Crystal record: LaAlSc2O6 (P3m1)

LaAlSc2O6 was modelled from LaYSc2O6 (P3m1; itself made from La2O3 by substitution) by replacing Y by Al.

Method
PBE: plane-wave DFT (Quantum ESPRESSO), gave the structure
SevenNet-l3i5: machine-learned potential, relaxed for itself
PBEsol: plane-wave DFT (VASP), at the PBE geometry

Computing times, on virtual CPUs of a shared server
Method | k-points | One run
PBE (Quantum ESPRESSO) | 9×9×2 | 3 min on 2 CPUs
PBEsol (VASP) | 9×9×2 | not given
revTPSS (VASP) | 9×9×2 | not given
SevenNet-l3i5 | n/a | 1 s on 1 CPU
One run is the wall time to compute the 10-atom cell from scratch, at fixed geometry with those k-points, plus any analysis of its bands, orbitals and charges, which differs between methods.

A machine-learned potential finds that this structure, once disturbed, distorts and gains at least 200 meV per atom.

Structure
data_LaAlSc2O6
_symmetry_space_group_name_H-M 'P3m1'
_symmetry_Int_Tables_number 156
_cell_length_a 3.481
_cell_length_b 3.481
_cell_length_c 11.466
_cell_angle_alpha 90
_cell_angle_beta 90
_cell_angle_gamma 120
loop_
_atom_site_label
_atom_site_fract_x
_atom_site_fract_y
_atom_site_fract_z
O1 0.6667 0.3333 0.2007
O2 0.3333 0.6667 0.3526
O3 0 0 0.9734
O4 0.6667 0.3333 0.6631
O5 0.3333 0.6667 0.8008
O6 0 0 0.5204
Sc1 0.6667 0.3333 0.3972
Sc2 0.6667 0.3333 0.8473
Al1 0.3333 0.6667 0.6279
La1 0.3333 0.6667 0.1166

Properties
Band gap (eV): PBE gives 3.05, PBEsol gives 2.97
Formation energy (eV/atom): PBE gives −2.997, SevenNet-l3i5 gives −3.027
Volume per atom (Å³): PBE gives 12.04, SevenNet-l3i5 gives 11.88
Harmonic-mean electron mass (m_e): PBEsol gives 1.878

In PBE the gap is indirect; the valence edge is mainly O p.

Stability
At 0 K, SevenNet-l3i5 finds it unstable, with imaginary vibration at the zone centre (down to 123i cm⁻¹).